Relaxed structures: Pb2SSe

A uniaxial stress strained a sheet of Pb2SSe in its plane, at right angles to a shortest lattice vector. Positive strain is tensile. The atoms and the rest of the lattice relaxed, so that the only stress is the imposed one.

A sheet of Pb2SSe, relaxed in PBE:
4
Lattice="0 4.3287 0 -4.3743 0 0 0 0 15.9854" pbc="T T F"
Pb -0.791 0 6.59
Se -3.041 2.164 6.568
S -0.891 0 9.291
Pb -2.841 2.164 9.38

A sheet of Pb2SSe, -2% uniaxial strain in its plane, at right angles to a shortest lattice vector, relaxed in PBE:
4
Lattice="0 4.3679 0 -4.2868 0 0 0 0 15.9854" pbc="T T F"
Pb -0.783 0 6.589
Se -2.957 2.184 6.564
S -0.839 0 9.294
Pb -2.834 2.184 9.38

A sheet of Pb2SSe, -1% uniaxial strain in its plane, at right angles to a shortest lattice vector, relaxed in PBE:
4
Lattice="0 4.3479 0 -4.3305 0 0 0 0 15.9854" pbc="T T F"
Pb -0.788 0 6.59
Se -3 2.174 6.566
S -0.867 0 9.293
Pb -2.835 2.174 9.38

A sheet of Pb2SSe, +1% uniaxial strain in its plane, at right angles to a shortest lattice vector, relaxed in PBE:
4
Lattice="0 4.3106 0 -4.418 0 0 0 0 15.9854" pbc="T T F"
Pb -0.791 0 6.59
Se -3.083 2.155 6.57
S -0.916 0 9.288
Pb -2.85 2.155 9.38

A sheet of Pb2SSe, +2% uniaxial strain in its plane, at right angles to a shortest lattice vector, relaxed in PBE:
4
Lattice="0 4.2932 0 -4.4618 0 0 0 0 15.9854" pbc="T T F"
Pb -0.786 0 6.589
Se -3.128 2.147 6.573
S -0.941 0 9.285
Pb -2.861 2.147 9.38

A sheet of Pb2SSe, +2% uniaxial strain in its plane, at right angles to a shortest lattice vector, other dimensions held, relaxed in PBE:
4
Lattice="0 4.3287 0 -4.4618 0 0 0 0 15.9854" pbc="T T F"
Pb -0.781 0 6.593
Se -3.133 2.164 6.574
S -0.948 0 9.285
Pb -2.854 2.164 9.377
